Relaxed structures: TaNb2C3

Films of TaNb2C3 with (001) faces were cut to different thicknesses. Each has the bulk's composition, and bare surfaces. Indices refer to the conventional cell of the ordered crystal (Immm). On the cubic axes of the simpler crystal in which Nb and Ta aren't told apart, (001) is of the type {110}. The in-plane lattice was held at the bulk's, and all atoms relaxed.

The (001) surface of TaNb2C3 (Immm), 4.8 Å film, relaxed in PBE (VASP):
6
Lattice="4.4753 0 0 0 3.1706 0 0 0 16.1993" pbc="T T F"
C 0 0 6.522
Nb 2.238 0 6.685
Ta 0 1.585 8.1
C 2.238 1.585 8.1
Nb 2.238 0 9.514
C 0 0 9.677

The (001) surface of TaNb2C3 (Immm), 9.5 Å film, relaxed in PBE (VASP):
12
Lattice="4.4753 0 0 0 3.1706 0 0 0 20.9546" pbc="T T F"
C 0 0 6.525
Nb 2.238 0 6.702
Ta 0 1.585 8.012
C 2.238 1.585 8.071
C 0 0 9.687
Nb 2.238 0 9.664
Nb 0 1.585 11.291
C 2.238 1.585 11.268
C 0 0 12.884
Ta 2.238 0 12.943
Nb 0 1.585 14.253
C 2.238 1.585 14.429

The (001) surface of TaNb2C3 (Immm), 14.3 Å film, relaxed in PBE (VASP):
18
Lattice="4.4753 0 0 0 3.1706 0 0 0 25.7098" pbc="T T F"
C 0 0 6.531
Nb 2.238 0 6.714
Ta 0 1.585 8.021
C 2.238 1.585 8.078
C 0 0 9.683
Nb 2.238 0 9.692
Nb 0 1.585 11.31
C 2.238 1.585 11.276
C 0 0 12.855
Ta 2.238 0 12.855
Nb 0 1.585 14.4
C 2.238 1.585 14.434
C 0 0 16.026
Nb 2.238 0 16.018
C 2.238 1.585 17.632
Ta 0 1.585 17.689
Nb 2.238 0 18.996
C 0 0 19.179

The (001) surface of TaNb2C3 (Immm), 19.0 Å film, relaxed in PBE (VASP):
24
Lattice="4.4753 0 0 0 3.1706 0 0 0 30.4651" pbc="T T F"
C 0 0 6.541
Nb 2.238 0 6.714
Ta 0 1.585 8.028
C 2.238 1.585 8.076
C 0 0 9.692
Nb 2.238 0 9.697
Nb 0 1.585 11.285
C 2.238 1.585 11.281
C 0 0 12.852
Ta 2.238 0 12.87
Nb 0 1.585 14.437
C 2.238 1.585 14.42
C 0 0 16.045
Nb 2.238 0 16.029
Ta 0 1.585 17.595
C 2.238 1.585 17.613
C 0 0 19.184
Nb 2.238 0 19.181
Nb 0 1.585 20.768
C 2.238 1.585 20.773
C 0 0 22.389
Ta 2.238 0 22.437
Nb 0 1.585 23.751
C 2.238 1.585 23.924
